Relaxed structures: FeTe2

A uniaxial stress strained FeTe2 along [010]. Positive strain is tensile. The atoms and the rest of the lattice relaxed, so that the only stress is the imposed one.

FeTe2 (Pnnm), -2% uniaxial strain along [010], relaxed in PBE:
{"group": "Pnnm", "cell": {"a": 5.283, "b": 6.132, "c": 3.902}, "sites": [["Fe", "2a", 0, 0, 0], ["Te", "4g", 0.2284, 0.362, 0]]}

FeTe2 (Pnnm), -1% uniaxial strain along [010], relaxed in PBE:
{"group": "Pnnm", "cell": {"a": 5.27, "b": 6.195, "c": 3.898}, "sites": [["Fe", "2a", 0, 0, 0], ["Te", "4g", 0.2279, 0.3616, 0]]}

FeTe2 (Pnnm), +1% uniaxial strain along [010], relaxed in PBE:
{"group": "Pnnm", "cell": {"a": 5.249, "b": 6.32, "c": 3.89}, "sites": [["Fe", "2a", 0, 0, 0], ["Te", "4g", 0.2271, 0.3612, 0]]}

FeTe2 (Pnnm), +2% uniaxial strain along [010], relaxed in PBE:
{"group": "Pnnm", "cell": {"a": 5.239, "b": 6.382, "c": 3.887}, "sites": [["Fe", "2a", 0, 0, 0], ["Te", "4g", 0.2269, 0.361, 0]]}

FeTe2 (Pnnm), +2% uniaxial strain along [010], other dimensions held, relaxed in PBE:
{"group": "Pnnm", "cell": {"a": 5.259, "b": 6.382, "c": 3.894}, "sites": [["Fe", "2a", 0, 0, 0], ["Te", "4g", 0.227, 0.3612, 0]]}
